Relaxed structures: Ta2S5

Films of Ta2S5 with (010) faces were cut to different thicknesses. Each has the bulk's composition, and bare surfaces. The in-plane lattice was held at the bulk's, and all atoms relaxed.

The (010) surface of Ta2S5 (Pmmn), 7.5 Å film, relaxed in PBEsol (GPAW):
7
Lattice="4.6219 0 0 0 5.1127 0 0 0 18.4811" pbc="T T F"
S 4.391 0.001 6.341
S 2.08 2.453 6.899
Ta 2.08 4.627 6.997
S 2.08 5.109 9.241
Ta 2.08 4.627 11.484
S 2.08 2.453 11.582
S 4.391 0.001 12.14

The (010) surface of Ta2S5 (Pmmn), 15.0 Å film, relaxed in PBEsol (GPAW):
14
Lattice="4.6219 0 0 0 5.1127 0 0 0 25.9795" pbc="T T F"
S 4.391 0.221 6.415
S 2.08 2.644 6.716
Ta 2.08 4.815 6.972
S 2.08 0.103 9.22
S 2.08 2.414 11.427
Ta 2.08 4.579 11.479
S 4.391 0.065 12.017
S 2.08 5.048 13.962
Ta 4.391 0.534 14.5
S 4.391 2.698 14.552
S 4.391 5.01 16.759
Ta 4.391 0.298 19.008
S 4.391 2.468 19.264
S 2.08 4.891 19.565

The (010) surface of Ta2S5 (Pmmn), 22.5 Å film, relaxed in PBEsol (GPAW):
21
Lattice="4.6219 0 0 0 5.1127 0 0 0 33.478" pbc="T T F"
S 4.391 0.157 6.443
S 2.08 2.586 6.722
Ta 2.08 4.758 7.003
S 2.08 0.028 9.247
S 2.08 2.35 11.449
Ta 2.08 4.512 11.519
S 4.391 0.028 11.983
S 2.08 4.944 14.007
Ta 4.391 0.481 14.478
S 4.391 2.641 14.476
S 4.391 4.981 16.739
Ta 4.391 0.481 19
S 4.391 2.641 19.002
S 2.08 4.944 19.471
S 4.391 0.028 21.495
S 2.08 2.35 22.029
Ta 2.08 4.512 21.959
S 2.08 0.028 24.231
Ta 2.08 4.758 26.475
S 2.08 2.586 26.756
S 4.391 0.157 27.035
